Relaxed structures: Sn2Te3

In Sn2Te3, every Sn atom was replaced by Si, Ge or Pb. Each began in the structure of Sn2Te3, and the atoms and the lattice relaxed within its symmetry.

Sn2Te3 (P1), relaxed in r2SCAN (VASP):
10
Lattice="2.9207 -6.0051 -0.0101 6.5893 -0.1011 0.0474 3.5113 -1.9731 8.8068" pbc="T T T"
Sn 9.242 -5.477 0.237
Te 5.56 -4.806 0.829
Te 5.694 -2.414 2.265
Sn 2.842 -1.972 2.894
Te 8.988 -4.925 3.498
Sn 6.29 -4.777 4.682
Te 4.102 -1.479 6.024
Sn 9.442 -5.945 6.627
Te 7.689 -3.513 7.064
Te 5.595 -4.377 8.697

Sn2Te3 (P1), relaxed in PBEsol (GPAW):
10
Lattice="2.7023 -5.6752 0.002 6.2468 -0.0224 0.0058 3.2517 -1.8803 8.6458" pbc="T T T"
Sn 8.66 -5.218 0.272
Te 5.334 -4.584 0.846
Te 5.444 -2.128 2.247
Sn 2.532 -1.726 2.828
Te 8.495 -4.661 3.429
Sn 5.728 -4.344 4.581
Te 3.753 -1.494 5.827
Sn 8.983 -5.727 6.477
Te 7.302 -3.223 6.911
Te 5.109 -4.096 8.463

Si2Te3 (P1), unstable to distortion according to a learned potential, relaxed in r2SCAN (VASP):
10
Lattice="2.5581 -6.3677 -0.7633 5.681 -0.1146 -0.4838 2.3275 -1.2955 7.6705" pbc="T T T"
Te 1.616 -2.691 -0.367
Te 4.794 -5.694 0.357
Te 5.283 -2.046 1.749
Si 2.773 -1.716 2.26
Te 8.13 -4.708 2.622
Si 5.189 -4.491 2.812
Te 5.414 -7.185 4.043
Si 7.441 -5.783 4.874
Te 6.025 -3.643 5.405
Si 9.126 -6.674 6.343

Si2Te3 (P1), unstable to distortion according to a learned potential, relaxed in PBEsol (GPAW):
10
Lattice="2.3791 -6.0123 -0.6979 5.558 0.0059 -0.4606 2.267 -1.2366 7.4913" pbc="T T T"
Te 4.543 -5.241 0.336
Te 5.093 -1.739 1.721
Si 2.481 -1.654 2.17
Te 7.864 -4.404 2.528
Si 5.082 -4.175 2.795
Te 5.154 -6.786 4.072
Si 7.255 -5.443 4.853
Te 5.878 -3.255 5.347
Si 8.993 -6.4 6.257
Te 3.726 -3.754 7.15

Ge2Te3 (P1), relaxed in r2SCAN (VASP):
10
Lattice="2.8517 -5.9691 -0.113 6.3558 -0.131 -0.1434 3.1251 -1.9271 8.2742" pbc="T T T"
Ge 8.77 -5.204 0.221
Te 5.184 -4.809 0.579
Te 5.521 -2.405 2.008
Ge 2.913 -2.039 2.783
Te 8.782 -4.848 3.044
Ge 6.175 -4.833 4.079
Te 3.644 -1.387 5.495
Ge 8.766 -5.953 6.178
Te 7.221 -3.633 6.368
Te 5.052 -4.328 7.993

Ge2Te3 (P1), relaxed in PBEsol (GPAW):
10
Lattice="2.6315 -5.5807 -0.16 6.0037 -0.0544 -0.2495 2.793 -1.7805 8.1086" pbc="T T T"
Ge 8.098 -5.006 0.162
Te 4.938 -4.641 0.53
Te 5.251 -2.083 1.849
Ge 2.582 -1.787 2.597
Te 8.291 -4.535 2.939
Ge 5.651 -4.334 3.859
Te 3.209 -1.271 5.343
Ge 8.245 -5.599 5.963
Te 6.733 -3.18 6.172
Te 4.517 -3.981 7.752

Pb2Te3 (P1), relaxed in PBEsol (GPAW):
10
Lattice="2.6203 -5.7515 -0.0285 6.2774 0.0817 -0.074 3.1269 -1.8723 8.8358" pbc="T T T"
Pb 8.667 -5.187 0.17
Te 5.387 -4.596 0.912
Te 5.44 -2.062 2.153
Pb 2.421 -1.795 2.864
Te 8.558 -4.729 3.477
Pb 5.656 -4.213 4.587
Te 3.478 -1.388 5.894
Pb 8.824 -5.791 6.55
Te 7.148 -3.165 7.102
Te 4.911 -4.075 8.531

Ge2Te3 (P1), held on the lattice of Sn2Te3, relaxed in r2SCAN (VASP):
10
Lattice="2.901 -6.0019 -0.0086 6.5809 -0.0832 0.0467 3.4998 -1.968 8.8051" pbc="T T T"
Te 5.473 -4.765 0.709
Te 5.442 -2.439 2.237
Ge 2.787 -2.173 2.754
Te 8.944 -4.84 3.574
Ge 6.506 -4.779 4.81
Te 7.101 -7.296 6.058
Ge 9.266 -5.779 6.793
Te 7.619 -3.548 7.109
Ge 6.33 -7.243 8.748
Te 5.599 -4.575 8.772

Ge2Te3 (P1), held on the lattice of Sn2Te3, relaxed in PBEsol (GPAW):
10
Lattice="2.685 -5.6786 -0.002 6.2416 -0.0059 -0.0013 3.2342 -1.8738 8.6371" pbc="T T T"
Ge 2.553 -5.087 0.022
Te 5.223 -4.565 0.769
Te 5.276 -2.121 2.185
Ge 2.571 -1.941 2.721
Te 8.521 -4.607 3.494
Ge 6.007 -4.397 4.601
Te 3.754 -1.283 5.889
Ge 8.724 -5.593 6.601
Te 7.178 -3.263 6.928
Te 5.096 -4.239 8.576
